Relaxed structures: Hf2ZrVO8

Biaxial strain was applied to Hf2ZrVO8 in the (001) plane. Positive strain is tensile. Indices refer to the conventional cell of the ordered crystal (Cmmm). The atoms and the rest of the lattice relaxed, so that the only stress is the imposed one.

Hf2ZrVO8 (Cmmm), spin-polarized, relaxed in vdW-DF (SIESTA):
{"group": "Cmmm", "cell": {"a": 6.814, "b": 6.842, "c": 6.412}, "sites": [["Hf", "4k", 0, 0, 0.2449], ["O", "4g", 0.2078, 0, 0], ["O", "4h", 0.1922, 0, 0.5], ["O", "8n", 0, 0.3084, 0.2357], ["V", "2b", 0, 0.5, 0], ["Zr", "2c", 0, 0.5, 0.5]]}

Hf2ZrVO8 (Cmmm), -1.2% biaxial strain in the (001) plane, spin-polarized, relaxed in r2SCAN (VASP):
{"group": "Cmmm", "cell": {"a": 6.607, "b": 6.646, "c": 6.386}, "sites": [["Hf", "4k", 0, 0, 0.2454], ["O", "4g", 0.2109, 0, 0], ["O", "4h", 0.1905, 0, 0.5], ["O", "8n", 0, 0.3078, 0.2364], ["V", "2b", 0, 0.5, 0], ["Zr", "2c", 0, 0.5, 0.5]]}

Hf2ZrVO8 (Cmmm), -1.2% biaxial strain in the (001) plane, spin-polarized, relaxed in PBEsol (VASP):
{"group": "Cmmm", "cell": {"a": 6.622, "b": 6.638, "c": 6.331}, "sites": [["Hf", "4k", 0, 0, 0.2444], ["O", "4g", 0.2088, 0, 0], ["O", "4h", 0.1917, 0, 0.5], ["O", "8n", 0, 0.3088, 0.2341], ["V", "2b", 0, 0.5, 0], ["Zr", "2c", 0, 0.5, 0.5]]}

Hf2ZrVO8 (Cmmm), -1.2% biaxial strain in the (001) plane, spin-polarized, relaxed in vdW-DF (SIESTA):
{"group": "Cmmm", "cell": {"a": 6.733, "b": 6.76, "c": 6.47}, "sites": [["Hf", "4k", 0, 0, 0.245], ["O", "4g", 0.2087, 0, 0], ["O", "4h", 0.1915, 0, 0.5], ["O", "8n", 0, 0.3086, 0.2363], ["V", "2b", 0, 0.5, 0], ["Zr", "2c", 0, 0.5, 0.5]]}

Hf2ZrVO8 (Cmmm), -2.4% biaxial strain in the (001) plane, spin-polarized, relaxed in r2SCAN (VASP):
{"group": "Cmmm", "cell": {"a": 6.527, "b": 6.566, "c": 6.448}, "sites": [["Hf", "4k", 0, 0, 0.2453], ["O", "4g", 0.2104, 0, 0], ["O", "4h", 0.1896, 0, 0.5], ["O", "8n", 0, 0.3087, 0.2365], ["V", "2b", 0, 0.5, 0], ["Zr", "2c", 0, 0.5, 0.5]]}

Hf2ZrVO8 (Cmmm), -2.4% biaxial strain in the (001) plane, spin-polarized, relaxed in PBEsol (VASP):
{"group": "Cmmm", "cell": {"a": 6.542, "b": 6.558, "c": 6.396}, "sites": [["Hf", "4k", 0, 0, 0.2445], ["O", "4g", 0.2089, 0, 0], ["O", "4h", 0.1907, 0, 0.5], ["O", "8n", 0, 0.3095, 0.2347], ["V", "2b", 0, 0.5, 0], ["Zr", "2c", 0, 0.5, 0.5]]}

Hf2ZrVO8 (Cmmm), -2.4% biaxial strain in the (001) plane, spin-polarized, relaxed in vdW-DF (SIESTA):
{"group": "Cmmm", "cell": {"a": 6.651, "b": 6.678, "c": 6.532}, "sites": [["Hf", "4k", 0, 0, 0.2451], ["O", "4g", 0.2091, 0, 0], ["O", "4h", 0.1907, 0, 0.5], ["O", "8n", 0, 0.3092, 0.2367], ["V", "2b", 0, 0.5, 0], ["Zr", "2c", 0, 0.5, 0.5]]}

Hf2ZrVO8 (Cmmm), -3.6% biaxial strain in the (001) plane, spin-polarized, relaxed in r2SCAN (VASP):
{"group": "Cmmm", "cell": {"a": 6.446, "b": 6.485, "c": 6.513}, "sites": [["Hf", "4k", 0, 0, 0.2451], ["O", "4g", 0.2096, 0, 0], ["O", "4h", 0.1886, 0, 0.5], ["O", "8n", 0, 0.3098, 0.2365], ["V", "2b", 0, 0.5, 0], ["Zr", "2c", 0, 0.5, 0.5]]}

Hf2ZrVO8 (Cmmm), -3.6% biaxial strain in the (001) plane, spin-polarized, relaxed in PBEsol (VASP):
{"group": "Cmmm", "cell": {"a": 6.461, "b": 6.477, "c": 6.465}, "sites": [["Hf", "4k", 0, 0, 0.2445], ["O", "4g", 0.2088, 0, 0], ["O", "4h", 0.1894, 0, 0.5], ["O", "8n", 0, 0.3105, 0.2352], ["V", "2b", 0, 0.5, 0], ["Zr", "2c", 0, 0.5, 0.5]]}

Hf2ZrVO8 (Cmmm), -3.6% biaxial strain in the (001) plane, spin-polarized, relaxed in vdW-DF (SIESTA):
{"group": "Cmmm", "cell": {"a": 6.569, "b": 6.596, "c": 6.598}, "sites": [["Hf", "4k", 0, 0, 0.245], ["O", "4g", 0.209, 0, 0], ["O", "4h", 0.1897, 0, 0.5], ["O", "8n", 0, 0.31, 0.237], ["V", "2b", 0, 0.5, 0], ["Zr", "2c", 0, 0.5, 0.5]]}

Hf2ZrVO8 (Cmmm), -3.6% biaxial strain in the (001) plane, other dimensions held, spin-polarized, relaxed in r2SCAN (VASP):
{"group": "Cmmm", "cell": {"a": 6.446, "b": 6.485, "c": 6.328}, "sites": [["Hf", "4k", 0, 0, 0.245], ["O", "4g", 0.2111, 0, 0], ["O", "4h", 0.1902, 0, 0.5], ["O", "8n", 0, 0.3084, 0.2358], ["V", "2b", 0, 0.5, 0], ["Zr", "2c", 0, 0.5, 0.5]]}

Hf2ZrVO8 (Cmmm), -3.6% biaxial strain in the (001) plane, other dimensions held, spin-polarized, relaxed in PBEsol (VASP):
{"group": "Cmmm", "cell": {"a": 6.461, "b": 6.477, "c": 6.273}, "sites": [["Hf", "4k", 0, 0, 0.2442], ["O", "4g", 0.2097, 0, 0], ["O", "4h", 0.1914, 0, 0.5], ["O", "8n", 0, 0.3092, 0.2337], ["V", "2b", 0, 0.5, 0], ["Zr", "2c", 0, 0.5, 0.5]]}

Hf2ZrVO8 (Cmmm), -3.6% biaxial strain in the (001) plane, other dimensions held, spin-polarized, relaxed in vdW-DF (SIESTA):
{"group": "Cmmm", "cell": {"a": 6.569, "b": 6.596, "c": 6.412}, "sites": [["Hf", "4k", 0, 0, 0.2446], ["O", "4g", 0.2098, 0, 0], ["O", "4h", 0.1913, 0, 0.5], ["O", "8n", 0, 0.3089, 0.2357], ["V", "2b", 0, 0.5, 0], ["Zr", "2c", 0, 0.5, 0.5]]}
